Relaxed structures: InGaO3

Hydrostatic pressure was applied to InGaO3. The atoms and the lattice relaxed at each pressure.

InGaO3 (R-3), at 4 GPa, relaxed in PBEsol (VASP):
{"group": "R-3", "cell": {"a": 5.213, "c": 13.988}, "sites": [["Ga", "6c", 0, 0, 0.149], ["In", "6c", 0, 0, 0.3627], ["O", "18f", 0.0231, 0.381, 0.4214]]}

InGaO3 (R-3), at 8 GPa, relaxed in PBEsol (VASP):
{"group": "R-3", "cell": {"a": 5.186, "c": 13.868}, "sites": [["Ga", "6c", 0, 0, 0.1489], ["In", "6c", 0, 0, 0.3632], ["O", "18f", 0.023, 0.6415, 0.4212]]}

InGaO3 (R-3), at 16 GPa, relaxed in PBEsol (VASP):
{"group": "R-3", "cell": {"a": 5.141, "c": 13.644}, "sites": [["Ga", "6c", 0, 0, 0.1486], ["In", "6c", 0, 0, 0.3643], ["O", "18f", 0.0229, 0.6403, 0.4208]]}
